Ti2In (Cmcm)

The starting structure is a calculated one from the Open Quantum Materials Database.

How was it computed?
We optimised the atoms and lattice with plane-wave PBEsol in our DFT code, keeping the symmetry. We then ran rMS-RPBEl (VASP) on the result. For comparison we relaxed it with the hybrid HSE06 (our DFT code) and the machine-learned potential MACE-MPA-0.

Computing times, on virtual CPUs of a shared AMD EPYC server
Method | k-points | One run
PBEsol (our DFT code) | 12×8×12 | 58 s on 1 CPU
rMS-RPBEl (VASP) | 12×8×12 | not given
r2SCAN (our DFT code) | 12×8×12 | 58 s on 1 CPU
HSE06 (our DFT code) | 10×7×10 | 46 s on 8 CPUs
MACE-MPA-0 | n/a | under 1 s on 1 CPU
One run is the wall time to compute the 6-atom cell from scratch, at fixed geometry with those k-points, plus any analysis of its bands, orbitals and charges, which differs between methods.

HSE06 tends to make a metal's bands too wide and its moments too large, so a GGA is often nearer to measurement. rMS-RPBEl is a regularised meta-GGA “made simple”, meant for molecules on metals. The density of states is a broadened average over interpolated bands, and can be 20% or more from the value at the Fermi level itself.

Where are the atoms?
The crystal is orthorhombic (Cmcm). Its primitive cell in extended XYZ format, in Å:
6
Lattice="3.1019 0 0 0 0 4.798 1.551 -7.2189 0" pbc="T T T"
Ti 1.551 -6.139 3.598
Ti 3.102 -1.08 1.199
Ti 3.102 -3.856 3.598
Ti 1.551 -3.363 1.199
In 1.551 -1.458 3.598
In 3.102 -5.761 1.199

What does the calculation predict?
Property | Method and value
Formation energy (eV/atom) | PBEsol gives −0.183, HSE06 gives −0.174, MACE-MPA-0 gives −0.121
Volume per atom (Å³) | PBEsol gives 17.91, HSE06 gives 18.26, MACE-MPA-0 gives 18.59
Bulk modulus (GPa) | MACE-MPA-0 gives 102
Density of states at E_F (states/eV per atom) | PBEsol gives 1.03, HSE06 gives 0.51, rMS-RPBEl gives 0.90
Highest phonon at Γ (cm⁻¹) | MACE-MPA-0 gives 221

It has no band gap in PBEsol, and the states at the Fermi level are mainly Ti d. It has none in HSE06 either.

What is known of its stability?
At 0 K, r2SCAN in our DFT code finds it unstable against strain.